Relaxed structures: Ga3P2Sb

In Ga3P2Sb, every Ga atom was replaced by Al or In. Each began in the structure of Ga3P2Sb, and the atoms and the lattice relaxed within its symmetry.

Ga3P2Sb (Cm), relaxed in r2SCAN+SOC:
{"group": "Cm", "cell": {"a": 17.487, "b": 4.016, "c": 8.049, "beta": 103.4}, "sites": [["Ga", "2a", 0.1583, 0.5, 0.346], ["Ga", "2a", 0.1759, 0.5, 0.8163], ["Ga", "2a", 0.335, 0, 0.6627], ["Ga", "2a", 0.3432, 0, 0.1742], ["Ga", "2a", 0.4924, 0.5, 0.4867], ["Ga", "2a", 0.4964, 0.5, 0.0126], ["P", "2a", 0.0778, 0, 0.2979], ["P", "2a", 0.2543, 0.5, 0.6173], ["P", "2a", 0.4167, 0, 0.4583], ["P", "2a", 0.4168, 0, 0.9592], ["Sb", "2a", 0.0829, 0, 0.7877], ["Sb", "2a", 0.2502, 0.5, 0.131]]}

Ga3P2Sb (Cm), relaxed in HISS:
{"group": "Cm", "cell": {"a": 17.432, "b": 3.991, "c": 8.001, "beta": 103.38}, "sites": [["Ga", "2a", 0.1584, 0.5, 0.3461], ["Ga", "2a", 0.1758, 0.5, 0.8167], ["Ga", "2a", 0.3349, 0, 0.6629], ["Ga", "2a", 0.3431, 0, 0.174], ["Ga", "2a", 0.4925, 0.5, 0.4866], ["Ga", "2a", 0.4965, 0.5, 0.0123], ["P", "2a", 0.078, 0, 0.2977], ["P", "2a", 0.2542, 0.5, 0.6175], ["P", "2a", 0.4167, 0, 0.4583], ["P", "2a", 0.4168, 0, 0.959], ["Sb", "2a", 0.0829, 0, 0.7876], ["Sb", "2a", 0.2502, 0.5, 0.1313]]}

Al3P2Sb (Cm), relaxed in r2SCAN (doubtful: two programs disagree under PBEsol):
{"group": "Cm", "cell": {"a": 17.571, "b": 4.034, "c": 8.091, "beta": 103.45}, "sites": [["Al", "2a", 0.0041, 0, 0.9872], ["Al", "2a", 0.008, 0, 0.5151], ["Al", "2a", 0.1562, 0.5, 0.8258], ["Al", "2a", 0.1648, 0.5, 0.3367], ["Al", "2a", 0.3238, 0, 0.1843], ["Al", "2a", 0.3419, 0, 0.6523], ["P", "2a", 0.0832, 0.5, 0.042], ["P", "2a", 0.0833, 0.5, 0.5406], ["P", "2a", 0.2448, 0, 0.3831], ["P", "2a", 0.422, 0.5, 0.7027], ["Sb", "2a", 0.2502, 0, 0.8676], ["Sb", "2a", 0.4178, 0.5, 0.2127]]}

Al3P2Sb (Cm), relaxed in PBEsol (doubtful: two programs disagree under PBEsol):
{"group": "Cm", "cell": {"a": 17.517, "b": 4.026, "c": 8.074, "beta": 103.48}, "sites": [["Al", "2a", 0.1578, 0.5, 0.3483], ["Al", "2a", 0.1766, 0.5, 0.8153], ["Al", "2a", 0.3354, 0, 0.6633], ["Al", "2a", 0.3439, 0, 0.1742], ["Al", "2a", 0.4918, 0.5, 0.4849], ["Al", "2a", 0.4959, 0.5, 0.0129], ["P", "2a", 0.0779, 0, 0.2975], ["P", "2a", 0.2556, 0.5, 0.616], ["P", "2a", 0.4167, 0, 0.4598], ["P", "2a", 0.4168, 0, 0.9575], ["Sb", "2a", 0.0823, 0, 0.7875], ["Sb", "2a", 0.2495, 0.5, 0.1329]]}

Al3P2Sb (Cm), relaxed in r2SCAN+SOC:
{"group": "Cm", "cell": {"a": 17.57, "b": 4.033, "c": 8.091, "beta": 103.45}, "sites": [["Al", "2a", 0.1582, 0.5, 0.3477], ["Al", "2a", 0.1762, 0.5, 0.8158], ["Al", "2a", 0.3352, 0, 0.6633], ["Al", "2a", 0.3438, 0, 0.1742], ["Al", "2a", 0.492, 0.5, 0.4849], ["Al", "2a", 0.4959, 0.5, 0.0128], ["P", "2a", 0.078, 0, 0.2973], ["P", "2a", 0.2552, 0.5, 0.6169], ["P", "2a", 0.4167, 0, 0.4594], ["P", "2a", 0.4168, 0, 0.958], ["Sb", "2a", 0.0822, 0, 0.7873], ["Sb", "2a", 0.2498, 0.5, 0.1324]]}

Al3P2Sb (Cm), relaxed in HSE06:
{"group": "Cm", "cell": {"a": 17.57, "b": 4.028, "c": 8.079, "beta": 103.43}, "sites": [["Al", "2a", 0.0041, 0, 0.9872], ["Al", "2a", 0.008, 0, 0.5152], ["Al", "2a", 0.1562, 0.5, 0.8259], ["Al", "2a", 0.1648, 0.5, 0.3367], ["Al", "2a", 0.3238, 0, 0.1842], ["Al", "2a", 0.3419, 0, 0.6521], ["P", "2a", 0.0832, 0.5, 0.0422], ["P", "2a", 0.0833, 0.5, 0.5405], ["P", "2a", 0.2448, 0, 0.3832], ["P", "2a", 0.422, 0.5, 0.7027], ["Sb", "2a", 0.2502, 0, 0.8674], ["Sb", "2a", 0.4178, 0.5, 0.2127]]}

Al3P2Sb (Cm), relaxed in HISS:
{"group": "Cm", "cell": {"a": 17.519, "b": 4.013, "c": 8.05, "beta": 103.42}, "sites": [["Al", "2a", 0.1582, 0.5, 0.3477], ["Al", "2a", 0.1761, 0.5, 0.8161], ["Al", "2a", 0.3351, 0, 0.6633], ["Al", "2a", 0.3437, 0, 0.1741], ["Al", "2a", 0.4921, 0.5, 0.4849], ["Al", "2a", 0.496, 0.5, 0.0126], ["P", "2a", 0.078, 0, 0.2973], ["P", "2a", 0.2551, 0.5, 0.617], ["P", "2a", 0.4167, 0, 0.4593], ["P", "2a", 0.4168, 0, 0.9579], ["Sb", "2a", 0.0823, 0, 0.7872], ["Sb", "2a", 0.2499, 0.5, 0.1326]]}

In3P2Sb (Cm), relaxed in r2SCAN+SOC:
{"group": "Cm", "cell": {"a": 18.849, "b": 4.326, "c": 8.678, "beta": 103.45}, "sites": [["In", "2a", 0.1585, 0.5, 0.3457], ["In", "2a", 0.1757, 0.5, 0.8173], ["In", "2a", 0.3352, 0, 0.6638], ["In", "2a", 0.3427, 0, 0.1729], ["In", "2a", 0.4927, 0.5, 0.4876], ["In", "2a", 0.4964, 0.5, 0.0115], ["P", "2a", 0.0783, 0, 0.297], ["P", "2a", 0.2548, 0.5, 0.617], ["P", "2a", 0.4166, 0, 0.4592], ["P", "2a", 0.4168, 0, 0.9577], ["Sb", "2a", 0.0826, 0, 0.7884], ["Sb", "2a", 0.2497, 0.5, 0.1318]]}

In3P2Sb (Cm), relaxed in HISS:
{"group": "Cm", "cell": {"a": 18.729, "b": 4.291, "c": 8.6, "beta": 103.42}, "sites": [["In", "2a", 0.1587, 0.5, 0.3455], ["In", "2a", 0.1754, 0.5, 0.8178], ["In", "2a", 0.3351, 0, 0.6638], ["In", "2a", 0.3425, 0, 0.1728], ["In", "2a", 0.4928, 0.5, 0.4876], ["In", "2a", 0.4966, 0.5, 0.0111], ["P", "2a", 0.0784, 0, 0.297], ["P", "2a", 0.2546, 0.5, 0.6174], ["P", "2a", 0.4166, 0, 0.4592], ["P", "2a", 0.4168, 0, 0.9578], ["Sb", "2a", 0.0827, 0, 0.7882], ["Sb", "2a", 0.2499, 0.5, 0.1319]]}

Al3P2Sb (Cm), held on the lattice of Ga3P2Sb, relaxed in r2SCAN:
{"group": "Cm", "cell": {"a": 17.489, "b": 4.016, "c": 8.05, "beta": 103.4}, "sites": [["Al", "2a", 0.158, 0.5, 0.348], ["Al", "2a", 0.1763, 0.5, 0.8156], ["Al", "2a", 0.3353, 0, 0.6634], ["Al", "2a", 0.3438, 0, 0.1742], ["Al", "2a", 0.4919, 0.5, 0.4849], ["Al", "2a", 0.4959, 0.5, 0.0129], ["P", "2a", 0.078, 0, 0.2973], ["P", "2a", 0.2554, 0.5, 0.6165], ["P", "2a", 0.4167, 0, 0.4596], ["P", "2a", 0.4168, 0, 0.9577], ["Sb", "2a", 0.0822, 0, 0.7874], ["Sb", "2a", 0.2497, 0.5, 0.1326]]}

Al3P2Sb (Cm), held on the lattice of Ga3P2Sb, relaxed in PBEsol:
{"group": "Cm", "cell": {"a": 17.435, "b": 4.003, "c": 8.03, "beta": 103.41}, "sites": [["Al", "2a", 0.1576, 0.5, 0.3485], ["Al", "2a", 0.1768, 0.5, 0.8151], ["Al", "2a", 0.3354, 0, 0.6635], ["Al", "2a", 0.3439, 0, 0.1742], ["Al", "2a", 0.4917, 0.5, 0.485], ["Al", "2a", 0.4958, 0.5, 0.013], ["P", "2a", 0.0779, 0, 0.2974], ["P", "2a", 0.2558, 0.5, 0.6155], ["P", "2a", 0.4167, 0, 0.46], ["P", "2a", 0.4168, 0, 0.9571], ["Sb", "2a", 0.0823, 0, 0.7876], ["Sb", "2a", 0.2493, 0.5, 0.133]]}

Al3P2Sb (Cm), held on the lattice of Ga3P2Sb, relaxed in r2SCAN+SOC:
{"group": "Cm", "cell": {"a": 17.486, "b": 4.016, "c": 8.049, "beta": 103.4}, "sites": [["Al", "2a", 0.0041, 0, 0.9871], ["Al", "2a", 0.0081, 0, 0.5151], ["Al", "2a", 0.1562, 0.5, 0.8258], ["Al", "2a", 0.1647, 0.5, 0.3366], ["Al", "2a", 0.3237, 0, 0.1844], ["Al", "2a", 0.342, 0, 0.6521], ["P", "2a", 0.0832, 0.5, 0.0423], ["P", "2a", 0.0833, 0.5, 0.5404], ["P", "2a", 0.2446, 0, 0.3835], ["P", "2a", 0.422, 0.5, 0.7027], ["Sb", "2a", 0.2503, 0, 0.8674], ["Sb", "2a", 0.4178, 0.5, 0.2126]]}

Al3P2Sb (Cm), held on the lattice of Ga3P2Sb, relaxed in HSE06:
{"group": "Cm", "cell": {"a": 17.544, "b": 4.02, "c": 8.058, "beta": 103.38}, "sites": [["Al", "2a", 0.158, 0.5, 0.348], ["Al", "2a", 0.1763, 0.5, 0.8158], ["Al", "2a", 0.3352, 0, 0.6633], ["Al", "2a", 0.3438, 0, 0.1741], ["Al", "2a", 0.492, 0.5, 0.4849], ["Al", "2a", 0.4959, 0.5, 0.0127], ["P", "2a", 0.078, 0, 0.2972], ["P", "2a", 0.2553, 0.5, 0.6166], ["P", "2a", 0.4167, 0, 0.4595], ["P", "2a", 0.4168, 0, 0.9577], ["Sb", "2a", 0.0823, 0, 0.7873], ["Sb", "2a", 0.2498, 0.5, 0.1328]]}

Al3P2Sb (Cm), held on the lattice of Ga3P2Sb, relaxed in HISS:
{"group": "Cm", "cell": {"a": 17.427, "b": 3.992, "c": 8.001, "beta": 103.38}, "sites": [["Al", "2a", 0.158, 0.5, 0.3479], ["Al", "2a", 0.1763, 0.5, 0.8159], ["Al", "2a", 0.3352, 0, 0.6634], ["Al", "2a", 0.3437, 0, 0.1741], ["Al", "2a", 0.492, 0.5, 0.485], ["Al", "2a", 0.496, 0.5, 0.0127], ["P", "2a", 0.078, 0, 0.2973], ["P", "2a", 0.2553, 0.5, 0.6165], ["P", "2a", 0.4167, 0, 0.4595], ["P", "2a", 0.4168, 0, 0.9576], ["Sb", "2a", 0.0823, 0, 0.7873], ["Sb", "2a", 0.2498, 0.5, 0.1328]]}
